Relaxed structures: Pd5HgSe

One point defect at a time was put into Pd5HgSe: Pd vacancy (12-fold site); Hg vacancy; Pd interstitial. The perfect cell has 28 atoms. Its lattice was held, and the atoms relaxed.

Pd5HgSe (P4/mmm), relaxed in r2SCAN+SOC:
{"group": "P4/mmm", "cell": {"a": 4.035, "c": 7.117}, "sites": [["Hg", "1c", 0.5, 0.5, 0], ["Pd", "1a", 0, 0, 0], ["Pd", "4i", 0, 0.5, 0.2853], ["Se", "1b", 0, 0, 0.5]]}

A neutral Pd vacancy (12-fold site) in Pd5HgSe (P4/mmm), 28-atom cell, relaxed in r2SCAN:
{"group": "I4/mmm", "cell": {"a": 8.074, "c": 14.239}, "sites": [["Hg", "8h", 0.2423, 0.2423, 0], ["Pd", "2b", 0, 0, 0.5], ["Pd", "4c", 0, 0.5, 0], ["Pd", "16n", 0, 0.2498, 0.3588], ["Pd", "16n", 0, 0.2505, 0.144], ["Se", "4d", 0, 0.5, 0.25], ["Se", "4e", 0, 0, 0.2495]]}

A neutral Pd vacancy (12-fold site) in Pd5HgSe (P4/mmm), 28-atom cell, relaxed in PBEsol:
{"group": "I4/mmm", "cell": {"a": 8.004, "c": 14.073}, "sites": [["Hg", "8h", 0.2426, 0.2426, 0], ["Pd", "2b", 0, 0, 0.5], ["Pd", "4c", 0, 0.5, 0], ["Pd", "16n", 0, 0.2496, 0.3581], ["Pd", "16n", 0, 0.2507, 0.1444], ["Se", "4d", 0, 0.5, 0.25], ["Se", "4e", 0, 0, 0.2492]]}

A neutral Pd vacancy (12-fold site) in Pd5HgSe (P4/mmm), 28-atom cell, relaxed in r2SCAN+SOC:
{"group": "I4/mmm", "cell": {"a": 8.07, "c": 14.234}, "sites": [["Hg", "8h", 0.243, 0.243, 0], ["Pd", "2b", 0, 0, 0.5], ["Pd", "4c", 0, 0.5, 0], ["Pd", "16n", 0, 0.2498, 0.3589], ["Pd", "16n", 0, 0.2504, 0.1433], ["Se", "4d", 0, 0.5, 0.25], ["Se", "4e", 0, 0, 0.2491]]}

A neutral Hg vacancy in Pd5HgSe (P4/mmm), 28-atom cell, relaxed in r2SCAN:
{"group": "I4/mmm", "cell": {"a": 8.074, "c": 14.239}, "sites": [["Hg", "2a", 0, 0, 0], ["Hg", "4c", 0, 0.5, 0], ["Pd", "8h", 0.2449, 0.2449, 0.5], ["Pd", "16n", 0, 0.2452, 0.3591], ["Pd", "16n", 0, 0.2516, 0.1418], ["Se", "8f", 0.25, 0.25, 0.25]]}

A neutral Hg vacancy in Pd5HgSe (P4/mmm), 28-atom cell, relaxed in PBEsol:
{"group": "I4/mmm", "cell": {"a": 8.004, "c": 14.073}, "sites": [["Hg", "2b", 0, 0, 0.5], ["Hg", "4c", 0, 0.5, 0], ["Pd", "8h", 0.2447, 0.2447, 0], ["Pd", "16n", 0, 0.2451, 0.1415], ["Pd", "16n", 0, 0.2514, 0.3575], ["Se", "8f", 0.25, 0.25, 0.25]]}

A neutral Hg vacancy in Pd5HgSe (P4/mmm), 28-atom cell, relaxed in r2SCAN+SOC:
{"group": "I4/mmm", "cell": {"a": 8.07, "c": 14.234}, "sites": [["Hg", "2a", 0, 0, 0], ["Hg", "4c", 0, 0.5, 0], ["Pd", "8h", 0.2452, 0.2452, 0.5], ["Pd", "16n", 0, 0.2453, 0.3593], ["Pd", "16n", 0, 0.2515, 0.1414], ["Se", "8f", 0.25, 0.25, 0.25]]}

A neutral Pd interstitial in Pd5HgSe (P4/mmm), 28-atom cell, relaxed in r2SCAN:
{"group": "I4/mmm", "cell": {"a": 8.074, "c": 14.239}, "sites": [["Hg", "4d", 0, 0.5, 0.25], ["Hg", "4e", 0, 0, 0.2593], ["Pd", "2b", 0, 0, 0.5], ["Pd", "8f", 0.25, 0.25, 0.25], ["Pd", "16n", 0, 0.2418, 0.1104], ["Pd", "16n", 0, 0.2671, 0.391], ["Se", "8h", 0.2461, 0.2461, 0]]}

A neutral Pd interstitial in Pd5HgSe (P4/mmm), 28-atom cell, relaxed in PBEsol:
{"group": "I4/mmm", "cell": {"a": 8.004, "c": 14.073}, "sites": [["Hg", "4d", 0, 0.5, 0.25], ["Hg", "4e", 0, 0, 0.2593], ["Pd", "2b", 0, 0, 0.5], ["Pd", "8f", 0.25, 0.25, 0.25], ["Pd", "16n", 0, 0.2418, 0.1097], ["Pd", "16n", 0, 0.2672, 0.3916], ["Se", "8h", 0.2461, 0.2461, 0]]}

A neutral Pd interstitial in Pd5HgSe (P4/mmm), 28-atom cell, relaxed in r2SCAN+SOC:
{"group": "I4/mmm", "cell": {"a": 8.07, "c": 14.234}, "sites": [["Hg", "4d", 0, 0.5, 0.25], ["Hg", "4e", 0, 0, 0.259], ["Pd", "2b", 0, 0, 0.5], ["Pd", "8f", 0.25, 0.25, 0.25], ["Pd", "16n", 0, 0.2418, 0.1106], ["Pd", "16n", 0, 0.2669, 0.3906], ["Se", "8h", 0.2462, 0.2462, 0]]}
